Crystal record: Ge3Si5C8 (P3m1)

Ge3Si5C8 was built from Ti3Si5C8 (P3m1; itself made from SiC by substitution) by replacing Ti by Ge.

Method
r2SCAN: meta-GGA DFT (our DFT code), gave the structure
HSE06: hybrid DFT (our DFT code), at the r2SCAN geometry

Computing times, on virtual CPUs of a shared AMD EPYC server
Method | k-points | One run
r2SCAN (our DFT code) | 10×10×1 | 35 s on 1 CPU
SCAN (VASP) | 10×10×1 | not given
HSE06 (our DFT code) | 5×5×1 | 42 s on 1 CPU
HISS (our DFT code) | 5×5×1 | 56 s on 1 CPU
One run is the wall time to compute the 16-atom cell from scratch, at fixed geometry with those k-points, plus any analysis of its bands, orbitals and charges, which differs between methods.

The formation energy's elemental references include diamond-cubic C. For the thermal conductivity, force constants were fitted to randomly displaced supercells, with k-meshes of their own, for the phonons' Boltzmann equation with three-phonon, four-phonon and isotope scattering. The crystal is perfect, ordered and at its 0 K volume, and conduction and scattering by electrons are left out. With r2SCAN or PBEsol, half of about 90 measured crystals came within a fifth and nine in ten within a factor of 2, not counting the softest and most anharmonic, for which no value is given. A random alloy can conduct several times less than an ordered one, and tens of times less if its masses differ widely. A learned potential lacks long-range dipole forces, and is typically 10 to 25% from DFT.

Structure
The crystal is trigonal (P3m1). Its primitive cell in extended XYZ format, in Å:
16
Lattice="3.1339 0 0 -1.567 2.714 0 0 0 20.5332" pbc="T T T"
C 0 1.809 7.04
C 1.567 0.905 4.547
C 1.567 0.905 17.233
C 0 0 12.223
C 0 1.809 19.919
C 0 0 1.863
C 0 1.809 14.729
C 1.567 0.905 9.726
Si 0 1.809 12.84
Si 0 0 20.522
Si 1.567 0.905 15.349
Si 0 1.809 5.155
Si 0 0 10.332
Ge 0 1.809 17.931
Ge 1.567 0.905 7.738
Ge 1.567 0.905 2.559

Properties
Property | Method and value
Band gap (eV) | r2SCAN gives 1.79, HSE06 gives 2.31
Formation energy (eV/atom) | r2SCAN gives −0.088
Volume per atom (Å³) | r2SCAN gives 10.92
Mean lattice thermal conductivity at 300 K (W/(m K)) | r2SCAN gives 184

In r2SCAN the gap is indirect; the valence edge is mainly C p.

Stability
At 0 K, r2SCAN finds no imaginary vibration at the zone centre.